Cubic AgCuCoSn from first principles

This crystal was built from AgCuNiSn (F-43m; itself made from Cu3Sn by substitution) by replacing Ni by Co.

Method
PBEsol: plane-wave DFT (GPAW), gave the structure
MACE-MPA-0: machine-learned potential, relaxed for itself
r2SCAN: meta-GGA DFT (VASP), at the PBEsol geometry

Computing times, on virtual CPUs of a shared server
Method | k-points | One run
PBEsol (GPAW) | 10×10×10 | 3.9 min on 2 CPUs
r2SCAN (VASP) | 10×10×10 | not given
MACE-MPA-0 | n/a | under 1 s on 1 CPU
One run is the wall time to compute the 4-atom cell from scratch, at fixed geometry with those k-points, plus any analysis of its bands, orbitals and charges, which differs between methods.

A machine-learned potential finds that this structure, once disturbed, distorts and gains at least 27 meV per atom. The density of states is a broadened average over interpolated bands, and can be 20% or more from the value at the Fermi level itself. Bulk AgCuCoSn was computed with parallel spins. At its relaxed geometry under PBEsol, one antiparallel start ends within 15 meV per magnetic atom, so the true order is left open.

Structure
data_AgCuCoSn
_symmetry_space_group_name_H-M 'F-43m'
_symmetry_Int_Tables_number 216
_cell_length_a 6.171
_cell_length_b 6.171
_cell_length_c 6.171
_cell_angle_alpha 90
_cell_angle_beta 90
_cell_angle_gamma 90
loop_
_atom_site_label
_atom_site_fract_x
_atom_site_fract_y
_atom_site_fract_z
Co1 0.25 0.25 0.75
Cu1 0 0 0.5
Ag1 0.25 0.25 0.25
Sn1 0 0 0

Properties
Property | Method and value
Formation energy (eV/atom) | PBEsol gives 0.173, MACE-MPA-0 gives 0.203
Spin moment per atom (μB) | PBEsol gives 0.16, r2SCAN gives 0.41
Volume per atom (Å³) | PBEsol gives 14.69, MACE-MPA-0 gives 15.36
Density of states at E_F (states/eV per atom) | PBEsol gives 0.68, r2SCAN gives 0.29

It has no band gap in PBEsol, and the states at the Fermi level are mainly Co d. All-electron LDA (VWN) in the program FLEUR disagrees on the spin moment per atom, giving 0.00 μB. Local-orbital LDA in the program SIESTA disagrees on the spin moment per atom, giving 0.00 μB.

Stability
At 0 K, MACE-MPA-0 finds it unstable against strain. In PBEsol it is unstable against its elements.